Relaxed structures: PtPdNi2

One point defect at a time was put into PtPdNi2: Ni vacancy; Pd vacancy. The perfect cell has 32 atoms. Its lattice was held, and the atoms relaxed.

PtPdNi2 (P4/mmm), spin-polarized, relaxed in PBEsol:
{"group": "P4/mmm", "cell": {"a": 3.775, "c": 3.57}, "sites": [["Ni", "2e", 0, 0.5, 0.5], ["Pd", "1a", 0, 0, 0], ["Pt", "1c", 0.5, 0.5, 0]]}

A neutral Ni vacancy in PtPdNi2 (P4/mmm), 32-atom cell, spin-polarized, relaxed in PBEsol:
{"group": "Immm", "cell": {"a": 7.551, "b": 7.551, "c": 14.279}, "sites": [["Ni", "2b", 0, 0.5, 0.5], ["Ni", "2c", 0, 0, 0.5], ["Ni", "2d", 0, 0.5, 0], ["Ni", "4i", 0, 0, 0.2485], ["Ni", "4j", 0, 0.5, 0.2501], ["Ni", "8k", 0.25, 0.25, 0.25], ["Ni", "8n", 0.2488, 0.2461, 0.5], ["Pd", "8m", 0.2447, 0, 0.1213], ["Pd", "8m", 0.2488, 0, 0.3744], ["Pt", "8l", 0, 0.25, 0.1232], ["Pt", "8l", 0, 0.2527, 0.3745]]}

A neutral Pd vacancy in PtPdNi2 (P4/mmm), 32-atom cell, spin-polarized, relaxed in PBEsol:
{"group": "I4/mmm", "cell": {"a": 7.551, "c": 14.279}, "sites": [["Ni", "16n", 0, 0.2416, 0.1224], ["Ni", "16n", 0, 0.2518, 0.3756], ["Pd", "2b", 0, 0, 0.5], ["Pd", "4c", 0, 0.5, 0], ["Pd", "4d", 0, 0.5, 0.25], ["Pd", "4e", 0, 0, 0.2514], ["Pt", "8f", 0.25, 0.25, 0.25], ["Pt", "8h", 0.2447, 0.2447, 0]]}
